Relaxed structures: W3MoS4Te4

Biaxial strain was applied to W3MoS4Te4 in the (0001) plane. Positive strain is tensile. Indices refer to the conventional cell of the ordered crystal (P3m1). The atoms and the rest of the lattice relaxed, so that the only stress is the imposed one.

W3MoS4Te4 (P3m1), -2% biaxial strain in the (0001) plane, relaxed in rev-vdW-DF2 (VASP):
{"group": "P3m1", "cell": {"a": 3.277, "c": 26.737}, "sites": [["Mo", "1b", "1/3", "2/3", 0.6268], ["S", "1b", "1/3", "2/3", 0.8204], ["S", "1b", "1/3", "2/3", 0.9357], ["S", "1c", "2/3", "1/3", 0.0483], ["S", "1c", "2/3", "1/3", 0.5706], ["Te", "1b", "1/3", "2/3", 0.307], ["Te", "1b", "1/3", "2/3", 0.4516], ["Te", "1c", "2/3", "1/3", 0.1779], ["Te", "1c", "2/3", "1/3", 0.6995], ["W", "1b", "1/3", "2/3", 0.1049], ["W", "1c", "2/3", "1/3", 0.3792], ["W", "1c", "2/3", "1/3", 0.878]]}

W3MoS4Te4 (P3m1), -1% biaxial strain in the (0001) plane, relaxed in rev-vdW-DF2 (VASP):
{"group": "P3m1", "cell": {"a": 3.31, "c": 26.611}, "sites": [["Mo", "1b", "1/3", "2/3", 0.6268], ["S", "1b", "1/3", "2/3", 0.8205], ["S", "1b", "1/3", "2/3", 0.9356], ["S", "1c", "2/3", "1/3", 0.0486], ["S", "1c", "2/3", "1/3", 0.5707], ["Te", "1b", "1/3", "2/3", 0.3072], ["Te", "1b", "1/3", "2/3", 0.4514], ["Te", "1c", "2/3", "1/3", 0.1778], ["Te", "1c", "2/3", "1/3", 0.6993], ["W", "1b", "1/3", "2/3", 0.105], ["W", "1c", "2/3", "1/3", 0.3792], ["W", "1c", "2/3", "1/3", 0.878]]}

W3MoS4Te4 (P3m1), +1% biaxial strain in the (0001) plane, relaxed in rev-vdW-DF2 (VASP):
{"group": "P3m1", "cell": {"a": 3.377, "c": 26.345}, "sites": [["Mo", "1b", "1/3", "2/3", 0.6267], ["S", "1b", "1/3", "2/3", 0.8209], ["S", "1b", "1/3", "2/3", 0.9354], ["S", "1c", "2/3", "1/3", 0.0491], ["S", "1c", "2/3", "1/3", 0.5709], ["Te", "1b", "1/3", "2/3", 0.3075], ["Te", "1b", "1/3", "2/3", 0.4509], ["Te", "1c", "2/3", "1/3", 0.1775], ["Te", "1c", "2/3", "1/3", 0.6989], ["W", "1b", "1/3", "2/3", 0.1049], ["W", "1c", "2/3", "1/3", 0.3791], ["W", "1c", "2/3", "1/3", 0.8781]]}

W3MoS4Te4 (P3m1), +2% biaxial strain in the (0001) plane, relaxed in rev-vdW-DF2 (VASP):
{"group": "P3m1", "cell": {"a": 3.411, "c": 26.206}, "sites": [["Mo", "1b", "1/3", "2/3", 0.6265], ["S", "1b", "1/3", "2/3", 0.8207], ["S", "1b", "1/3", "2/3", 0.9349], ["S", "1c", "2/3", "1/3", 0.0493], ["S", "1c", "2/3", "1/3", 0.571], ["Te", "1b", "1/3", "2/3", 0.3081], ["Te", "1b", "1/3", "2/3", 0.4512], ["Te", "1c", "2/3", "1/3", 0.1774], ["Te", "1c", "2/3", "1/3", 0.6987], ["W", "1b", "1/3", "2/3", 0.105], ["W", "1c", "2/3", "1/3", 0.3795], ["W", "1c", "2/3", "1/3", 0.8778]]}

W3MoS4Te4 (P3m1), +2% biaxial strain in the (0001) plane, other dimensions held, relaxed in rev-vdW-DF2 (VASP):
{"group": "P3m1", "cell": {"a": 3.411, "c": 26.49}, "sites": [["Mo", "1b", "1/3", "2/3", 0.6265], ["S", "1b", "1/3", "2/3", 0.8213], ["S", "1b", "1/3", "2/3", 0.9345], ["S", "1c", "2/3", "1/3", 0.0499], ["S", "1c", "2/3", "1/3", 0.5715], ["Te", "1b", "1/3", "2/3", 0.3087], ["Te", "1b", "1/3", "2/3", 0.4504], ["Te", "1c", "2/3", "1/3", 0.1768], ["Te", "1c", "2/3", "1/3", 0.6979], ["W", "1b", "1/3", "2/3", 0.1051], ["W", "1c", "2/3", "1/3", 0.3794], ["W", "1c", "2/3", "1/3", 0.8779]]}
